Relaxed structures: Hf2TiCu4Si4

One point defect at a time was put into Hf2TiCu4Si4: Si vacancy (next to 6 Cu, 2 Hf and 1 Ti); Ti-on-Cu antisite. The perfect cell has 33 atoms. Its lattice was held, and the atoms relaxed.

A neutral Si vacancy (next to 6 Cu, 2 Hf and 1 Ti) in Hf2TiCu4Si4 (C2/m), 33-atom cell, relaxed in r2SCAN:
32
Lattice="-3.8922 6.2569 0 1.9461 -3.1284 6.4262 7.7844 6.2569 0" pbc="T T T"
Si -0.04 1.914 0.044
Si 3.932 4.343 0.044
Si 0.021 4.399 0.005
Ti -2.021 6.262 0.019
Ti 2.021 6.252 0.019
Si -0.021 8.115 0.005
Hf 1.946 3.128 1.6
Hf -1.969 3.237 1.577
Hf 1.969 9.277 1.577
Cu -0.159 1.208 2.24
Cu 0.042 5.041 2.243
Cu 4.051 5.049 2.24
Cu 7.603 5.058 2.225
Cu -0.042 7.472 2.243
Cu 4.074 7.456 2.225
Si 1.867 -0.039 2.705
Si 2.026 6.296 2.705
Si -0.024 3.07 3.717
Si 3.916 3.187 3.717
Si 3.892 9.385 3.691
Cu 5.87 4.42 4.114
Cu 5.807 8.093 4.114
Cu 1.99 1.911 4.203
Cu 1.902 4.345 4.203
Cu 5.83 1.927 4.274
Cu -1.938 4.329 4.274
Hf 0.016 0.048 4.827
Hf 3.892 0 4.84
Hf 3.876 6.209 4.827
Ti 7.784 3.128 6.366
Si 5.89 5.016 6.394
Si 5.787 7.498 6.394

A neutral Si vacancy (next to 6 Cu, 2 Hf and 1 Ti) in Hf2TiCu4Si4 (C2/m), 33-atom cell, relaxed in PBEsol:
32
Lattice="-3.8793 6.2217 0 1.9397 -3.1108 6.4007 7.7587 6.2217 0" pbc="T T T"
Si -0.037 1.899 0.049
Si 3.916 4.322 0.049
Si 0.018 4.385 0.005
Ti -2.01 6.23 0.016
Ti 2.01 6.213 0.016
Si -0.018 8.058 0.005
Hf 1.94 3.111 1.592
Hf -1.965 3.224 1.568
Hf 1.965 9.219 1.568
Cu -0.169 1.2 2.235
Cu 0.046 5.014 2.237
Cu 4.048 5.021 2.235
Cu 7.563 5.031 2.209
Cu -0.046 7.43 2.237
Cu 4.075 7.412 2.209
Si 1.856 -0.046 2.694
Si 2.024 6.268 2.694
Si -0.023 3.055 3.703
Si 3.902 3.166 3.703
Si 3.879 9.332 3.677
Cu 5.849 4.409 4.085
Cu 5.789 8.034 4.085
Cu 1.982 1.898 4.183
Cu 1.897 4.324 4.183
Cu 5.811 1.925 4.267
Cu -1.932 4.297 4.267
Hf 0.018 0.041 4.811
Hf 3.879 0 4.828
Hf 3.861 6.18 4.811
Ti 7.759 3.111 6.355
Si 5.867 4.98 6.362
Si 5.771 7.463 6.362

A neutral Ti-on-Cu antisite in Hf2TiCu4Si4 (C2/m), 33-atom cell, relaxed in r2SCAN:
33
Lattice="-3.8922 6.2569 0 1.9461 -3.1284 6.4262 7.7844 6.2569 0" pbc="T T T"
Si -0.025 1.908 0.039
Si 3.906 8.236 0.023
Ti 2.033 6.254 0.066
Ti 5.752 6.317 0.093
Si 0.011 8.125 0.058
Hf 1.93 3.116 1.591
Hf -1.965 3.266 1.559
Hf 1.976 9.462 1.571
Cu 7.79 5.148 2.038
Cu 0.016 5.07 2.14
Cu 3.861 4.954 2.161
Cu -0.073 1.265 2.251
Cu 0.033 7.488 2.276
Ti 3.907 7.515 2.288
Si 1.943 -0.005 2.683
Si 1.942 6.144 2.78
Si 5.837 6.106 2.762
Si 3.9 3.121 3.725
Si 0 3.151 3.686
Si 3.9 9.554 3.714
Cu 5.817 8.161 4.109
Cu 1.947 1.866 4.171
Cu 5.879 1.886 4.173
Cu 1.944 4.274 4.311
Cu 5.806 4.297 4.334
Cu -1.895 4.351 4.275
Hf 3.894 -0.072 4.844
Hf 3.883 6.181 4.839
Hf 7.8 6.185 4.795
Si 5.822 7.535 6.306
Si 1.962 1.24 6.379
Si 5.835 1.191 6.385
Ti -0.011 3.133 6.393

A neutral Ti-on-Cu antisite in Hf2TiCu4Si4 (C2/m), 33-atom cell, relaxed in PBEsol:
33
Lattice="-3.8793 6.2217 0 1.9397 -3.1108 6.4007 7.7587 6.2217 0" pbc="T T T"
Si -0.023 1.891 0.043
Si 3.892 8.176 0.026
Ti 2.024 6.217 0.061
Ti 5.739 6.276 0.084
Si 0.01 8.072 0.061
Hf 1.924 3.101 1.58
Hf -1.959 3.242 1.551
Hf 1.97 9.399 1.567
Cu 7.765 5.121 2.02
Cu 0.014 5.04 2.13
Cu -0.07 1.26 2.248
Cu 3.851 4.933 2.151
Cu 0.029 7.445 2.269
Ti 3.894 7.481 2.291
Si 1.935 -0.011 2.672
Si 5.819 6.072 2.749
Si 1.936 6.111 2.766
Si 0.002 3.137 3.671
Si 3.885 3.102 3.712
Si 3.889 9.516 3.704
Cu 1.936 1.851 4.147
Cu 5.799 8.115 4.087
Cu 5.863 1.875 4.156
Cu 1.938 4.249 4.298
Cu -1.883 4.327 4.264
Cu 5.782 4.271 4.319
Hf 3.883 -0.065 4.83
Hf 3.871 6.148 4.822
Hf 7.772 6.149 4.78
Si 5.8 7.494 6.275
Si 1.954 1.243 6.351
Si 5.82 1.19 6.36
Ti -0.015 3.113 6.366
